Relaxed structures: MoMn3Pd12

Hydrostatic pressure was applied to MoMn3Pd12. The atoms and the lattice relaxed at each pressure.

MoMn3Pd12 (P4/mmm), spin-polarized, relaxed in PBEsol (GPAW):
{"group": "P4/mmm", "cell": {"a": 3.864, "c": 15.46}, "sites": [["Mn", "1b", 0, 0, 0.5], ["Mn", "2g", 0, 0, 0.2542], ["Mo", "1a", 0, 0, 0], ["Pd", "1c", 0.5, 0.5, 0], ["Pd", "1d", 0.5, 0.5, 0.5], ["Pd", "2h", 0.5, 0.5, 0.2493], ["Pd", "4i", 0, 0.5, 0.1229], ["Pd", "4i", 0, 0.5, 0.3753]]}

MoMn3Pd12 (P4/mmm), at 1.5 GPa, spin-polarized, relaxed in PBEsol (GPAW):
{"group": "P4/mmm", "cell": {"a": 3.855, "c": 15.417}, "sites": [["Mn", "1b", 0, 0, 0.5], ["Mn", "2g", 0, 0, 0.2542], ["Mo", "1a", 0, 0, 0], ["Pd", "1c", 0.5, 0.5, 0], ["Pd", "1d", 0.5, 0.5, 0.5], ["Pd", "2h", 0.5, 0.5, 0.2494], ["Pd", "4i", 0, 0.5, 0.1231], ["Pd", "4i", 0, 0.5, 0.3754]]}

MoMn3Pd12 (P4/mmm), at 3 GPa, spin-polarized, relaxed in PBEsol (GPAW):
{"group": "P4/mmm", "cell": {"a": 3.846, "c": 15.379}, "sites": [["Mn", "1b", 0, 0, 0.5], ["Mn", "2g", 0, 0, 0.2541], ["Mo", "1a", 0, 0, 0], ["Pd", "1c", 0.5, 0.5, 0], ["Pd", "1d", 0.5, 0.5, 0.5], ["Pd", "2h", 0.5, 0.5, 0.2495], ["Pd", "4i", 0, 0.5, 0.1233], ["Pd", "4i", 0, 0.5, 0.3754]]}

MoMn3Pd12 (P4/mmm), at 6 GPa, spin-polarized, relaxed in PBEsol (GPAW):
{"group": "P4/mmm", "cell": {"a": 3.828, "c": 15.306}, "sites": [["Mn", "1b", 0, 0, 0.5], ["Mn", "2g", 0, 0, 0.2541], ["Mo", "1a", 0, 0, 0], ["Pd", "1c", 0.5, 0.5, 0], ["Pd", "1d", 0.5, 0.5, 0.5], ["Pd", "2h", 0.5, 0.5, 0.2497], ["Pd", "4i", 0, 0.5, 0.1237], ["Pd", "4i", 0, 0.5, 0.3755]]}
